Relaxed structures: LiO

In LiO, one O atom in 16 was replaced by N, F or P. All runs used one cell of 32 atoms, in which the atoms and the lattice relaxed.

LiO (P63/mmc), relaxed in r2SCAN (VASP):
{"group": "P6_3/mmc", "cell": {"a": 3.117, "c": 7.599}, "sites": [["Li", "2a", 0, 0, 0], ["Li", "2d", "1/3", "2/3", 0.75], ["O", "4f", "1/3", "2/3", 0.1488]]}

N substituting for O in LiO (P63/mmc), 1 in 16, spin-polarized, relaxed in r2SCAN (VASP):
{"group": "P3m1", "cell": {"a": 6.252, "c": 7.631}, "sites": [["Li", "1a", 0, 0, 0.2507], ["Li", "1b", "1/3", "2/3", 0.0045], ["Li", "1b", "1/3", "2/3", 0.4964], ["Li", "1c", "2/3", "1/3", 0.7489], ["Li", "3d", 0.1719, 0.3438, 0.75], ["Li", "3d", 0.3304, 0.1652, 0.4994], ["Li", "3d", 0.3332, 0.1666, 0.0022], ["Li", "3d", 0.5002, 0.0004, 0.2504], ["N", "1a", 0, 0, 0.6567], ["O", "1a", 0, 0, 0.8437], ["O", "1c", "2/3", "1/3", 0.1492], ["O", "1c", "2/3", "1/3", 0.3509], ["O", "3d", 0.1668, 0.3335, 0.3496], ["O", "3d", 0.167, 0.3341, 0.1471], ["O", "3d", 0.5002, 0.0003, 0.6498], ["O", "3d", 0.5003, 0.0006, 0.8512]]}

F substituting for O in LiO (P63/mmc), 1 in 16, spin-polarized, relaxed in r2SCAN (VASP):
{"group": "P3m1", "cell": {"a": 6.201, "c": 7.76}, "sites": [["F", "1a", 0, 0, 0.6091], ["Li", "1a", 0, 0, 0.2455], ["Li", "1b", "1/3", "2/3", 0.5072], ["Li", "1b", "1/3", "2/3", 0.995], ["Li", "1c", "2/3", "1/3", 0.7477], ["Li", "3d", 0.0027, 0.5014, 0.2498], ["Li", "3d", 0.159, 0.3179, 0.7562], ["Li", "3d", 0.3321, 0.1661, 0.4906], ["Li", "3d", 0.3381, 0.1691, 0.0045], ["O", "1a", 0, 0, 0.8976], ["O", "1c", "2/3", "1/3", 0.1507], ["O", "1c", "2/3", "1/3", 0.3489], ["O", "3d", 0.0009, 0.5004, 0.8487], ["O", "3d", 0.0012, 0.5006, 0.6503], ["O", "3d", 0.1679, 0.3358, 0.3484], ["O", "3d", 0.1682, 0.3363, 0.1509]]}

P substituting for O in LiO (P63/mmc), 1 in 16, spin-polarized, relaxed in PBE (VASP):
{"group": "P3m1", "cell": {"a": 6.465, "c": 7.9}, "sites": [["Li", "1a", 0, 0, 0.259], ["Li", "1b", "1/3", "2/3", 0.02], ["Li", "1b", "1/3", "2/3", 0.484], ["Li", "1c", "2/3", "1/3", 0.7628], ["Li", "3d", 0.0022, 0.5011, 0.2407], ["Li", "3d", 0.1876, 0.3752, 0.7596], ["Li", "3d", 0.3158, 0.1579, 0.0012], ["Li", "3d", 0.3708, 0.1854, 0.4894], ["O", "1a", 0, 0, 0.8479], ["O", "1c", "2/3", "1/3", 0.1566], ["O", "1c", "2/3", "1/3", 0.3516], ["O", "3d", 0.1663, 0.3327, 0.3456], ["O", "3d", 0.1694, 0.3388, 0.143], ["O", "3d", 0.5017, 0.0035, 0.659], ["O", "3d", 0.5019, 0.0038, 0.856], ["P", "1a", 0, 0, 0.6345]]}

P substituting for O in LiO (P63/mmc), 1 in 16, spin-polarized, relaxed in r2SCAN (VASP):
{"group": "P3m1", "cell": {"a": 6.397, "c": 7.814}, "sites": [["Li", "1a", 0, 0, 0.2561], ["Li", "1b", "1/3", "2/3", 0.0193], ["Li", "1b", "1/3", "2/3", 0.486], ["Li", "1c", "2/3", "1/3", 0.7608], ["Li", "3d", 0.0014, 0.5007, 0.2417], ["Li", "3d", 0.1881, 0.3762, 0.7597], ["Li", "3d", 0.3179, 0.1589, 0.0003], ["Li", "3d", 0.3689, 0.1844, 0.4905], ["O", "1a", 0, 0, 0.855], ["O", "1c", "2/3", "1/3", 0.1531], ["O", "1c", "2/3", "1/3", 0.3492], ["O", "3d", 0.167, 0.3341, 0.345], ["O", "3d", 0.1693, 0.3386, 0.1439], ["O", "3d", 0.5016, 0.0031, 0.657], ["O", "3d", 0.502, 0.0041, 0.8549], ["P", "1a", 0, 0, 0.6413]]}
